Crystal record: Li2Mo6P3Cl3 (Pm)

The starting structure is that of NaMo3Te3 (P6_3/m), with Te replaced by equal parts of P and Cl and Na replaced by Li in one ordered arrangement.

The geometry is from PBE+D3(BJ) (GPAW, 500 eV cutoff) under symmetry constraints. Single-point runs followed with the hybrid HSE06@PBE (GPAW). Values from the machine-learned potential PET-MAD-S 1.6+D3(BJ) follow a separate relaxation.

Computing times, on virtual CPUs of a shared server
Method | k-points | One run
PBE+D3(BJ) (GPAW) | 3×6×3 | 3.8 min on 4 CPUs
HSE06@PBE (GPAW) | 2×3×2 | 3 min on 4 CPUs
PET-MAD-S 1.6+D3(BJ) | n/a | under 1 s on 1 CPU
One run is the wall time to compute the 14-atom cell from scratch, at fixed geometry with those k-points, plus any analysis of its bands, orbitals and charges, which differs between methods.

The formation energy's elemental references include orthorhombic P.

The crystal is monoclinic (Pm). Its primitive cell in POSCAR format:
Li2Mo6P3Cl3
1.0
8.3629 0 -0.0855
0 4.3832 0
-4.2793 0 6.9629
Li P Cl Mo
2 3 3 6
Direct
0.3787 0.5 0.8008
0.6012 0 0.1847
0.3957 0.5 0.1197
0.0976 0 0.708
0.612 0 0.8897
0.6887 0.5 0.5891
0.9026 0.5 0.3013
0.3011 0 0.4151
0.0617 0.5 0.8419
0.7925 0.5 0.9374
0.1585 0.5 0.2114
0.8462 0 0.7863
0.211 0 0.0594
0.9526 0 0.155

At 0 K, PET-MAD-S 1.6+D3(BJ) finds it unstable against strain.

Property | PBE+D3(BJ) | HSE06@PBE | PET-MAD-S 1.6+D3(BJ)
Band gap (eV) | 0.12 | 0.24 | n/a
Formation energy (eV/atom) | −0.382 | n/a | −0.528
Volume per atom (Å³) | 18.12 | n/a | 18.87